Relaxed structures: ZnFeSe2

A uniaxial stress strained ZnFeSe2 along [001]. Positive strain is tensile. The atoms and the rest of the lattice relaxed, so that the only stress is the imposed one.

ZnFeSe2 (P-4m2), spin-polarized, relaxed in rev-vdW-DF2 (VASP):
{"group": "P-4m2", "cell": {"a": 3.967, "c": 5.375}, "sites": [["Fe", "1b", 0.5, 0.5, 0], ["Se", "2g", 0, 0.5, 0.2774], ["Zn", "1a", 0, 0, 0]]}

ZnFeSe2 (P-4m2), -2% uniaxial strain along [001], spin-polarized, relaxed in rev-vdW-DF2 (VASP):
{"group": "P-4m2", "cell": {"a": 3.984, "c": 5.268}, "sites": [["Fe", "1b", 0.5, 0.5, 0], ["Se", "2g", 0, 0.5, 0.2805], ["Zn", "1a", 0, 0, 0]]}

ZnFeSe2 (P-4m2), -1% uniaxial strain along [001], spin-polarized, relaxed in rev-vdW-DF2 (VASP):
{"group": "P-4m2", "cell": {"a": 3.975, "c": 5.322}, "sites": [["Fe", "1b", 0.5, 0.5, 0], ["Se", "2g", 0, 0.5, 0.279], ["Zn", "1a", 0, 0, 0]]}

ZnFeSe2 (P-4m2), +1% uniaxial strain along [001], spin-polarized, relaxed in rev-vdW-DF2 (VASP):
{"group": "P-4m2", "cell": {"a": 3.959, "c": 5.429}, "sites": [["Fe", "1b", 0.5, 0.5, 0], ["Se", "2g", 0, 0.5, 0.2758], ["Zn", "1a", 0, 0, 0]]}

ZnFeSe2 (P-4m2), +2% uniaxial strain along [001], spin-polarized, relaxed in rev-vdW-DF2 (VASP):
{"group": "P-4m2", "cell": {"a": 3.952, "c": 5.483}, "sites": [["Fe", "1b", 0.5, 0.5, 0], ["Se", "2g", 0, 0.5, 0.274], ["Zn", "1a", 0, 0, 0]]}

ZnFeSe2 (P-4m2), +2% uniaxial strain along [001], other dimensions held, spin-polarized, relaxed in rev-vdW-DF2 (VASP):
{"group": "P-4m2", "cell": {"a": 3.967, "c": 5.483}, "sites": [["Fe", "1b", 0.5, 0.5, 0], ["Se", "2g", 0, 0.5, 0.2728], ["Zn", "1a", 0, 0, 0]]}
